Crystal record: Ge3SnSe2Te2 (P4mm)

Ge3SnSe2Te2 was built from Pb3SnSe2Te2 (P4mm; itself made from Pb3SnTe4 by substitution) by replacing Pb by Ge.

How was it computed?
VASP relaxed the cell in r2SCAN, with PBE PAW potentials (Ge_d, Se, Sn_d, Te), a 500 eV cutoff, Gaussian smearing of 0.1 eV. That geometry also served for the hybrid HSE06 (VASP). A copy was also relaxed with PBEsol (VASP).

Computing times, on virtual CPUs of a shared Intel Xeon server
Method | k-points | One run
r2SCAN (VASP) | 9×9×3 | 4.9 min on 1 CPU
PBEsol (VASP) | 9×9×3 | 2.3 min on 1 CPU
MS0 (VASP) | 9×9×3 | 5.7 min on 1 CPU
HSE06 (VASP) | 5×5×2 | 11 min on 16 CPUs
One run is the wall time to compute the 8-atom cell from scratch, at fixed geometry with those k-points, plus any analysis of its bands, orbitals and charges, which differs between methods.

A machine-learned potential finds that this structure, once disturbed, distorts and gains at least 13 meV per atom. Spin-orbit coupling is left out of the properties listed below, though the crystal holds Te.

What does the calculation predict?
Property | Method and value
Band gap (eV) | r2SCAN gives 0.44, HSE06 gives 0.63
Formation energy (eV/atom) | r2SCAN gives −0.131, PBEsol gives −0.195
Volume per atom (Å³) | r2SCAN gives 26.51, PBEsol gives 25.23
Harmonic-mean electron mass (m_e) | r2SCAN gives 0.206
Harmonic-mean hole mass (m_e) | r2SCAN gives 0.06

In r2SCAN the gap is indirect; the valence edge is mainly Te p and Ge s; the conduction edge is mainly Ge p and Sn p.

What is known of its stability?
At 0 K, the machine-learned potential PET-OMat-S finds it unstable, with imaginary vibration at the zone centre (down to 83i cm⁻¹).

Where are the atoms?
Tetragonal, P4mm (No. 99), with a = 4.190 Å, c = 12.083 Å
Se 1a (0, 0, 0.2639), 1b (1/2, 1/2, 0.0269)
Sn 1a (0, 0, 0.0014)
Te 1a (0, 0, 0.7547), 1b (1/2, 1/2, 0.5055)
Ge 1b (1/2, 1/2, 0.7321), 1a (0, 0, 0.4770), 1b (1/2, 1/2, 0.2385)

Sn has 5 Se at 2.98 to 3.17 and 1 Te at 2.98 Å.